Relaxed structures: Sc8FeCu2

One point defect at a time was put into Sc8FeCu2: Fe-on-Cu antisite; Sc interstitial. The perfect cell has 33 atoms. Its lattice was held, and the atoms relaxed.

Sc8FeCu2 (C2/m), relaxed in r2SCAN+rVV10:
{"group": "C2/m", "cell": {"a": 15.632, "b": 4.736, "c": 6.179, "beta": 109.16}, "sites": [["Cu", "4i", 0.1821, 0.5, 0.704], ["Fe", "2a", 0, 0, 0], ["Sc", "4i", 0.0297, 0.5, 0.797], ["Sc", "4i", 0.0941, 0, 0.4351], ["Sc", "4i", 0.165, 0, 0.9687], ["Sc", "4i", 0.1945, 0.5, 0.3018]]}

A neutral Fe-on-Cu antisite in Sc8FeCu2 (C2/m), 33-atom cell, relaxed in r2SCAN:
33
Lattice="2.0344 -4.7532 -5.8572 -7.8427 2.3766 0.0049 2.0344 9.5064 -5.8572" pbc="T T T"
Sc -1.315 4.851 -9.943
Fe 0.578 7.115 -9.787
Sc -3.286 7.152 -9.175
Sc 1.47 0.003 -8.406
Sc 1.37 4.811 -8.406
Sc -0.432 7.151 -7.658
Cu -2.343 -0.006 -7.6
Sc -0.399 2.359 -7.609
Cu -2.354 4.742 -7.592
Cu -2.333 9.53 -7.582
Sc -4.925 4.794 -7.066
Sc -4.926 9.496 -7.088
Sc -4.935 -0.034 -7.036
Sc -3.106 -2.378 -6.016
Sc -3.178 2.355 -6.044
Sc -3.138 7.157 -6.019
Fe 2.037 0.02 -5.869
Fe -5.788 11.863 -5.853
Fe -5.794 7.126 -5.847
Sc -0.614 4.75 -5.669
Sc -0.621 -0.012 -5.645
Sc -0.602 9.528 -5.62
Sc 1.086 -2.358 -4.681
Sc 1.178 2.377 -4.668
Sc 1.173 7.119 -4.707
Cu -1.407 2.385 -4.158
Sc -3.347 -0.08 -4.088
Sc -3.367 4.744 -4.094
Cu -1.41 7.117 -4.098
Sc -5.222 2.335 -3.319
Sc -5.174 7.161 -3.32
Sc -0.61 -0.071 -2.568
Sc -2.42 2.366 -1.829

A neutral Fe-on-Cu antisite in Sc8FeCu2 (C2/m), 33-atom cell, relaxed in PBEsol:
33
Lattice="2.0044 -4.691 -5.8027 -7.748 2.3455 -0.0025 2.0044 9.3821 -5.8027" pbc="T T T"
Sc -1.299 4.792 -9.86
Fe 0.553 7.03 -9.733
Sc -3.257 7.056 -9.095
Sc 1.453 0 -8.324
Sc 1.339 4.758 -8.32
Sc -0.451 7.065 -7.569
Cu -2.315 -0.002 -7.535
Sc -0.415 2.321 -7.53
Cu -2.326 4.684 -7.523
Cu -2.302 9.4 -7.517
Sc -4.889 -0.041 -6.998
Sc -4.886 4.736 -7.023
Sc -4.871 9.375 -7.035
Sc -3.075 -2.343 -5.976
Sc -3.16 2.327 -6.007
Sc -3.117 7.059 -5.971
Fe 2.008 0.021 -5.816
Fe -5.73 7.033 -5.801
Fe -5.72 11.706 -5.804
Sc -0.609 -0.027 -5.581
Sc -0.603 4.686 -5.607
Sc -0.593 9.415 -5.555
Sc 1.166 7.026 -4.656
Sc 1.092 -2.331 -4.635
Sc 1.167 2.346 -4.62
Sc -3.3 -0.074 -4.062
Cu -1.405 2.344 -4.122
Sc -3.322 4.674 -4.066
Cu -1.4 7.034 -4.057
Sc -5.17 2.306 -3.297
Sc -5.118 7.065 -3.302
Sc -0.612 -0.077 -2.538
Sc -2.4 2.331 -1.799

A neutral Fe-on-Cu antisite in Sc8FeCu2 (C2/m), 33-atom cell, relaxed in r2SCAN+rVV10:
33
Lattice="2.0262 -4.7365 -5.8378 -7.8162 2.3682 0.0031 2.0262 9.473 -5.8378" pbc="T T T"
Sc -1.314 4.832 -9.915
Fe 0.582 7.093 -9.761
Sc -3.275 7.125 -9.14
Sc 1.462 0.002 -8.383
Sc 1.362 4.792 -8.381
Cu -2.334 -0.006 -7.576
Sc -0.402 2.348 -7.58
Cu -2.347 4.727 -7.567
Sc -0.433 7.128 -7.629
Cu -2.328 9.494 -7.558
Sc -4.915 9.464 -7.071
Sc -4.92 -0.034 -7.022
Sc -4.914 4.775 -7.049
Sc -3.096 -2.37 -5.997
Sc -3.168 2.347 -6.026
Sc -3.13 7.132 -6.001
Fe 2.03 0.02 -5.851
Fe -5.777 7.101 -5.83
Fe -5.768 11.821 -5.836
Sc -0.613 4.734 -5.651
Sc -0.618 -0.017 -5.623
Sc -0.601 9.497 -5.602
Sc 1.091 -2.352 -4.667
Sc 1.169 7.094 -4.687
Sc 1.173 2.369 -4.65
Sc -3.338 -0.077 -4.078
Cu -1.406 2.376 -4.143
Sc -3.358 4.727 -4.086
Cu -1.407 7.093 -4.085
Sc -5.207 2.328 -3.305
Sc -5.159 7.135 -3.305
Sc -0.612 -0.066 -2.562
Sc -2.414 2.359 -1.816

A neutral Sc interstitial in Sc8FeCu2 (C2/m), 33-atom cell, relaxed in r2SCAN:
{"group": "P-1", "cell": {"a": 7.813, "b": 8.195, "c": 11.35, "alpha": 85.93, "beta": 85.64, "gamma": 64.78}, "sites": [["Cu", "2i", 0.0316, 0.6489, 0.3247], ["Cu", "2i", 0.2999, 0.3797, 0.0046], ["Cu", "2i", 0.3771, 0.5819, 0.6632], ["Fe", "1a", 0, 0, 0], ["Fe", "2i", 0.3362, 0.0104, 0.3165], ["Sc", "1f", 0.5, 0, 0.5], ["Sc", "2i", 0.0275, 0.6691, 0.0685], ["Sc", "2i", 0.0471, 0.1729, 0.4465], ["Sc", "2i", 0.075, 0.9362, 0.2206], ["Sc", "2i", 0.0886, 0.6257, 0.7967], ["Sc", "2i", 0.2279, 0.4024, 0.541], ["Sc", "2i", 0.2784, 0.9125, 0.6462], ["Sc", "2i", 0.308, 0.3387, 0.2713], ["Sc", "2i", 0.311, 0.0737, 0.0835], ["Sc", "2i", 0.3149, 0.8106, 0.9065], ["Sc", "2i", 0.3429, 0.7053, 0.4112], ["Sc", "2i", 0.3442, 0.1922, 0.778], ["Sc", "2i", 0.4407, 0.6046, 0.1384]]}

A neutral Sc interstitial in Sc8FeCu2 (C2/m), 33-atom cell, relaxed in PBEsol:
{"group": "P-1", "cell": {"a": 7.726, "b": 8.095, "c": 11.212, "alpha": 85.9, "beta": 85.81, "gamma": 64.91}, "sites": [["Cu", "2i", 0.0316, 0.6481, 0.3248], ["Cu", "2i", 0.2998, 0.3816, 0.0047], ["Cu", "2i", 0.3786, 0.5794, 0.6635], ["Fe", "1a", 0, 0, 0], ["Fe", "2i", 0.3355, 0.0112, 0.3139], ["Sc", "1f", 0.5, 0, 0.5], ["Sc", "2i", 0.0247, 0.6714, 0.0684], ["Sc", "2i", 0.0483, 0.1709, 0.4455], ["Sc", "2i", 0.0746, 0.9371, 0.2198], ["Sc", "2i", 0.0871, 0.6254, 0.7967], ["Sc", "2i", 0.2269, 0.4047, 0.5395], ["Sc", "2i", 0.2746, 0.9131, 0.6468], ["Sc", "2i", 0.3109, 0.3371, 0.2706], ["Sc", "2i", 0.3135, 0.8123, 0.9054], ["Sc", "2i", 0.3139, 0.0721, 0.0829], ["Sc", "2i", 0.3409, 0.7082, 0.4121], ["Sc", "2i", 0.3438, 0.1925, 0.7769], ["Sc", "2i", 0.4389, 0.6054, 0.1382]]}

A neutral Sc interstitial in Sc8FeCu2 (C2/m), 33-atom cell, relaxed in r2SCAN+rVV10:
{"group": "P-1", "cell": {"a": 7.786, "b": 8.167, "c": 11.31, "alpha": 85.92, "beta": 85.65, "gamma": 64.8}, "sites": [["Cu", "2i", 0.0316, 0.6486, 0.3247], ["Cu", "2i", 0.2998, 0.3798, 0.0046], ["Cu", "2i", 0.3771, 0.5823, 0.6631], ["Fe", "1a", 0, 0, 0], ["Fe", "2i", 0.3361, 0.0103, 0.3165], ["Sc", "1f", 0.5, 0, 0.5], ["Sc", "2i", 0.0273, 0.6692, 0.0685], ["Sc", "2i", 0.0462, 0.1734, 0.4467], ["Sc", "2i", 0.0747, 0.9363, 0.2209], ["Sc", "2i", 0.0881, 0.6258, 0.7968], ["Sc", "2i", 0.2284, 0.4019, 0.5406], ["Sc", "2i", 0.2784, 0.9133, 0.6461], ["Sc", "2i", 0.3081, 0.3386, 0.2711], ["Sc", "2i", 0.3113, 0.0731, 0.0833], ["Sc", "2i", 0.3154, 0.8102, 0.9062], ["Sc", "2i", 0.343, 0.705, 0.4114], ["Sc", "2i", 0.3438, 0.1925, 0.7782], ["Sc", "2i", 0.4402, 0.605, 0.1385]]}
